Computed properties of CdGe2Br6 (P-3m1)

CdGe2Br6 was built from CdGe2I6 (P3m1; itself made from GeI2 by substitution) by replacing I by Br.

Method
We optimised the atoms and lattice with plane-wave rev-vdW-DF2 in VASP, keeping the symmetry. We then ran the hybrid HSE06@PBE (GPAW) on the result.

Computing times, on virtual CPUs of a shared server
Method | k-points | One run
rev-vdW-DF2 (VASP) | 9×9×2 | not given
HSE06@PBE (GPAW) | 5×5×1 | 94 s on 2 CPUs
One run is the wall time to compute the 9-atom cell from scratch, at fixed geometry with those k-points, plus any analysis of its bands, orbitals and charges, which differs between methods.

The HSE06@PBE k-mesh misses a band edge, which was reached by a step of 0.09 eV along the rev-vdW-DF2 bands. The formation energy's elemental references include the Br2 molecule.

Properties
Property | rev-vdW-DF2 | HSE06@PBE
Band gap (eV) | 2.13 | 3.02
Formation energy (eV/atom) | −0.907 | n/a
Volume per atom (Å³) | 29.41 | n/a
Harmonic-mean electron mass (m_e) | 0.339 | n/a

In rev-vdW-DF2 the gap is indirect; the valence edge is mainly Br p and Ge s; the conduction edge is mainly Ge p.

Stability
At 0 K, local-orbital LDA in the program CP2K finds no imaginary vibration at the zone centre.

Structure
The crystal is trigonal, P-3m1 (No. 164), with a = 4.011 Å, c = 19.004 Å. Its sites are Ge 2d (2/3, 1/3, 0.3326); Cd 1a (0, 0, 0); Br 2d (2/3, 1/3, 0.0832), 2d (1/3, 2/3, 0.4183), 2c (0, 0, 0.2469). Cd has 6 Br at 2.80 Å; Ge has 6 Br at 2.83 Å.